Relaxed structures: In2AsBi

In In2AsBi, every In atom was replaced by B or Ga. Each began in the structure of In2AsBi, and the atoms and the lattice relaxed within its symmetry.

In2AsBi (P-4m2), unstable to distortion according to a learned potential, relaxed in r2SCAN:
{"group": "P-4m2", "cell": {"a": 5.697, "c": 3.263}, "sites": [["As", "1d", 0, 0, 0.5], ["Bi", "1b", 0.5, 0.5, 0], ["In", "2g", 0, 0.5, 0.3958]]}

Ga2AsBi (P-4m2), unstable to distortion according to a learned potential, relaxed in r2SCAN:
{"group": "P-4m2", "cell": {"a": 5.313, "c": 3.196}, "sites": [["As", "1d", 0, 0, 0.5], ["Bi", "1b", 0.5, 0.5, 0], ["Ga", "2g", 0, 0.5, 0.3806]]}

Ga2AsBi (P-4m2), unstable to distortion according to a learned potential, relaxed in PBEsol:
{"group": "P-4m2", "cell": {"a": 5.293, "c": 3.138}, "sites": [["As", "1d", 0, 0, 0.5], ["Bi", "1b", 0.5, 0.5, 0], ["Ga", "2g", 0, 0.5, 0.4117]]}

Ga2AsBi (P-4m2), held on the lattice of In2AsBi, relaxed in r2SCAN:
{"group": "P-4m2", "cell": {"a": 5.697, "c": 3.263}, "sites": [["As", "1d", 0, 0, 0.5], ["Bi", "1b", 0.5, 0.5, 0], ["Ga", "2g", 0, 0.5, 0.3497]]}

Ga2AsBi (P-4m2), held on the lattice of In2AsBi, relaxed in PBEsol:
{"group": "P-4m2", "cell": {"a": 5.659, "c": 3.214}, "sites": [["As", "1d", 0, 0, 0.5], ["Bi", "1b", 0.5, 0.5, 0], ["Ga", "2g", 0, 0.5, 0.3861]]}
